Relaxed structures: TaNb2Ru9

One point defect at a time was put into TaNb2Ru9: Nb vacancy; Ta-on-Nb antisite; Ru vacancy (site 3 of 4). The perfect cell has 24 atoms. Its lattice was held, and the atoms relaxed.

A neutral Nb vacancy in TaNb2Ru9 (P4/mmm), 24-atom cell, relaxed in PBE (VASP):
{"group": "I4mm", "cell": {"a": 5.504, "c": 23.387}, "sites": [["Nb", "2a", 0, 0, 0.164], ["Nb", "2a", 0, 0, 0.673], ["Nb", "2a", 0, 0, 0.8338], ["Ru", "4b", 0, 0.5, 0.1675], ["Ru", "4b", 0, 0.5, 0.3331], ["Ru", "4b", 0, 0.5, 0.4992], ["Ru", "8c", 0.2346, 0.2346, 0.254], ["Ru", "8c", 0.235, 0.235, 0.4128], ["Ru", "8c", 0.2499, 0.2499, 0.0834], ["Ta", "2a", 0, 0, 0.5022], ["Ta", "2a", 0, 0, 0.9936]]}

A neutral Ta-on-Nb antisite in TaNb2Ru9 (P4/mmm), 24-atom cell, relaxed in PBE (VASP):
{"group": "I4mm", "cell": {"a": 5.504, "c": 23.387}, "sites": [["Nb", "2a", 0, 0, 0.1665], ["Nb", "2a", 0, 0, 0.6667], ["Nb", "2a", 0, 0, 0.8336], ["Ru", "4b", 0, 0.5, 0.0001], ["Ru", "4b", 0, 0.5, 0.1668], ["Ru", "4b", 0, 0.5, 0.3331], ["Ru", "8c", 0.2499, 0.2499, 0.4166], ["Ru", "8c", 0.2499, 0.2499, 0.25], ["Ru", "8c", 0.25, 0.25, 0.0834], ["Ta", "2a", 0, 0, 0.3335], ["Ta", "2a", 0, 0, 0.5], ["Ta", "2a", 0, 0, 0.9998]]}

A neutral Ru vacancy (site 3 of 4) in TaNb2Ru9 (P4/mmm), 24-atom cell, relaxed in PBE (VASP):
{"group": "I4/mmm", "cell": {"a": 5.504, "c": 23.387}, "sites": [["Nb", "8g", 0, 0.5, 0.167], ["Ru", "2b", 0, 0, 0.5], ["Ru", "4e", 0, 0, 0.1679], ["Ru", "4e", 0, 0, 0.3367], ["Ru", "8f", 0.25, 0.25, 0.25], ["Ru", "16m", 0.2438, 0.2438, 0.0817], ["Ta", "4c", 0, 0.5, 0]]}
